Relaxed structures: Ba2AlO4

In Ba2AlO4, every Al atom was replaced by Zr, Sn or Hf. Each began in the structure of Ba2AlO4, and the atoms and the lattice relaxed within its symmetry.

Ba2AlO4 (I4/mmm), relaxed in LDA (Quantum ESPRESSO):
{"group": "I4/mmm", "cell": {"a": 3.882, "c": 13.003}, "sites": [["Al", "2a", 0, 0, 0], ["Ba", "4e", 0, 0, 0.3564], ["O", "4c", 0, 0.5, 0], ["O", "4e", 0, 0, 0.1472]]}

Ba2AlO4 (I4/mmm), relaxed in BEEF-vdW (VASP):
{"group": "I4/mmm", "cell": {"a": 3.989, "c": 13.332}, "sites": [["Al", "2a", 0, 0, 0], ["Ba", "4e", 0, 0, 0.3576], ["O", "4c", 0, 0.5, 0], ["O", "4e", 0, 0, 0.1454]]}

Ba2AlO4 (I4/mmm), relaxed in r2SCAN+SOC (our DFT code):
{"group": "I4/mmm", "cell": {"a": 3.942, "c": 13.177}, "sites": [["Al", "2a", 0, 0, 0], ["Ba", "4e", 0, 0, 0.3573], ["O", "4c", 0, 0.5, 0], ["O", "4e", 0, 0, 0.1451]]}

Ba2ZrO4 (I4/mmm), relaxed in r2SCAN (our DFT code):
{"group": "I4/mmm", "cell": {"a": 4.196, "c": 13.475}, "sites": [["Ba", "4e", 0, 0, 0.3526], ["O", "4c", 0, 0.5, 0], ["O", "4e", 0, 0, 0.1572], ["Zr", "2a", 0, 0, 0]]}

Ba2ZrO4 (I4/mmm), relaxed in r2SCAN+SOC (our DFT code):
{"group": "I4/mmm", "cell": {"a": 4.196, "c": 13.474}, "sites": [["Ba", "4e", 0, 0, 0.3526], ["O", "4c", 0, 0.5, 0], ["O", "4e", 0, 0, 0.1572], ["Zr", "2a", 0, 0, 0]]}

Ba2SnO4 (I4/mmm), relaxed in r2SCAN (our DFT code):
{"group": "I4/mmm", "cell": {"a": 4.159, "c": 13.314}, "sites": [["Ba", "4e", 0, 0, 0.3538], ["O", "4c", 0, 0.5, 0], ["O", "4e", 0, 0, 0.1552], ["Sn", "2a", 0, 0, 0]]}

Ba2SnO4 (I4/mmm), relaxed in r2SCAN+SOC (our DFT code):
{"group": "I4/mmm", "cell": {"a": 4.158, "c": 13.313}, "sites": [["Ba", "4e", 0, 0, 0.3538], ["O", "4c", 0, 0.5, 0], ["O", "4e", 0, 0, 0.1552], ["Sn", "2a", 0, 0, 0]]}

Ba2HfO4 (I4/mmm), relaxed in r2SCAN (our DFT code):
{"group": "I4/mmm", "cell": {"a": 4.166, "c": 13.482}, "sites": [["Ba", "4e", 0, 0, 0.3524], ["Hf", "2a", 0, 0, 0], ["O", "4c", 0, 0.5, 0], ["O", "4e", 0, 0, 0.1561]]}

Ba2HfO4 (I4/mmm), relaxed in BEEF-vdW (VASP):
{"group": "I4/mmm", "cell": {"a": 4.194, "c": 13.603}, "sites": [["Ba", "4e", 0, 0, 0.3524], ["Hf", "2a", 0, 0, 0], ["O", "4c", 0, 0.5, 0], ["O", "4e", 0, 0, 0.1557]]}

Ba2HfO4 (I4/mmm), relaxed in r2SCAN+SOC (our DFT code):
{"group": "I4/mmm", "cell": {"a": 4.165, "c": 13.481}, "sites": [["Ba", "4e", 0, 0, 0.3524], ["Hf", "2a", 0, 0, 0], ["O", "4c", 0, 0.5, 0], ["O", "4e", 0, 0, 0.156]]}

Ba2HfO4 (I4/mmm), relaxed in HSE06 (our DFT code):
{"group": "I4/mmm", "cell": {"a": 4.167, "c": 13.435}, "sites": [["Ba", "4e", 0, 0, 0.3524], ["Hf", "2a", 0, 0, 0], ["O", "4c", 0, 0.5, 0], ["O", "4e", 0, 0, 0.1564]]}

Ba2ZrO4 (I4/mmm), held on the lattice of Ba2AlO4, relaxed in r2SCAN (our DFT code):
{"group": "I4/mmm", "cell": {"a": 3.942, "c": 13.184}, "sites": [["Ba", "4e", 0, 0, 0.3499], ["O", "4c", 0, 0.5, 0], ["O", "4e", 0, 0, 0.1601], ["Zr", "2a", 0, 0, 0]]}

Ba2ZrO4 (I4/mmm), held on the lattice of Ba2AlO4, relaxed in PBEsol (our DFT code):
{"group": "I4/mmm", "cell": {"a": 3.91, "c": 13.074}, "sites": [["Ba", "4e", 0, 0, 0.3502], ["O", "4c", 0, 0.5, 0], ["O", "4e", 0, 0, 0.1608], ["Zr", "2a", 0, 0, 0]]}

Ba2ZrO4 (I4/mmm), held on the lattice of Ba2AlO4, relaxed in r2SCAN+SOC (our DFT code):
{"group": "I4/mmm", "cell": {"a": 3.942, "c": 13.179}, "sites": [["Ba", "4e", 0, 0, 0.3499], ["O", "4c", 0, 0.5, 0], ["O", "4e", 0, 0, 0.1601], ["Zr", "2a", 0, 0, 0]]}

Ba2ZrO4 (I4/mmm), held on the lattice of Ba2AlO4, relaxed in HSE06 (our DFT code):
{"group": "I4/mmm", "cell": {"a": 3.949, "c": 13.081}, "sites": [["Ba", "4e", 0, 0, 0.3502], ["O", "4c", 0, 0.5, 0], ["O", "4e", 0, 0, 0.1601], ["Zr", "2a", 0, 0, 0]]}
